Relaxed structures: CsCoCl3

Biaxial strain was applied to CsCoCl3 in the (0001) plane. Positive strain is tensile. The atoms and the rest of the lattice relaxed, so that the only stress is the imposed one.

CsCoCl3 (P63/mmc), spin-polarized, relaxed in r2SCAN (VASP):
{"group": "P6_3/mmc", "cell": {"a": 7.249, "c": 5.978}, "sites": [["Cl", "6h", 0.1543, 0.3086, 0.25], ["Co", "2a", 0, 0, 0], ["Cs", "2d", "1/3", "2/3", 0.75]]}

CsCoCl3 (P63/mmc), +0.75% biaxial strain in the (0001) plane, spin-polarized, relaxed in r2SCAN (VASP):
{"group": "P6_3/mmc", "cell": {"a": 7.303, "c": 5.967}, "sites": [["Cl", "6h", 0.1534, 0.3068, 0.25], ["Co", "2a", 0, 0, 0], ["Cs", "2d", "1/3", "2/3", 0.75]]}

CsCoCl3 (P63/mmc), +0.75% biaxial strain in the (0001) plane, spin-polarized, relaxed in PBEsol (VASP):
{"group": "P6_3/mmc", "cell": {"a": 7.179, "c": 5.766}, "sites": [["Cl", "6h", 0.1533, 0.3066, 0.25], ["Co", "2a", 0, 0, 0], ["Cs", "2d", "1/3", "2/3", 0.75]]}

CsCoCl3 (P63/mmc), +1.5% biaxial strain in the (0001) plane, spin-polarized, relaxed in r2SCAN (VASP):
{"group": "P6_3/mmc", "cell": {"a": 7.358, "c": 5.957}, "sites": [["Cl", "6h", 0.1515, 0.3031, 0.25], ["Co", "2a", 0, 0, 0], ["Cs", "2d", "1/3", "2/3", 0.75]]}

CsCoCl3 (P63/mmc), +1.5% biaxial strain in the (0001) plane, spin-polarized, relaxed in PBEsol (VASP):
{"group": "P6_3/mmc", "cell": {"a": 7.232, "c": 5.754}, "sites": [["Cl", "6h", 0.1524, 0.3049, 0.25], ["Co", "2a", 0, 0, 0], ["Cs", "2d", "1/3", "2/3", 0.75]]}

CsCoCl3 (P63/mmc), +2.25% biaxial strain in the (0001) plane, spin-polarized, relaxed in PBEsol (VASP):
{"group": "P6_3/mmc", "cell": {"a": 7.285, "c": 5.743}, "sites": [["Cl", "6h", 0.1516, 0.3031, 0.25], ["Co", "2a", 0, 0, 0], ["Cs", "2d", "1/3", "2/3", 0.75]]}

CsCoCl3 (P63/mmc), +2.25% biaxial strain in the (0001) plane, other dimensions held, spin-polarized, relaxed in PBEsol (VASP):
{"group": "P6_3/mmc", "cell": {"a": 7.285, "c": 5.778}, "sites": [["Cl", "6h", 0.1512, 0.3025, 0.25], ["Co", "2a", 0, 0, 0], ["Cs", "2d", "1/3", "2/3", 0.75]]}
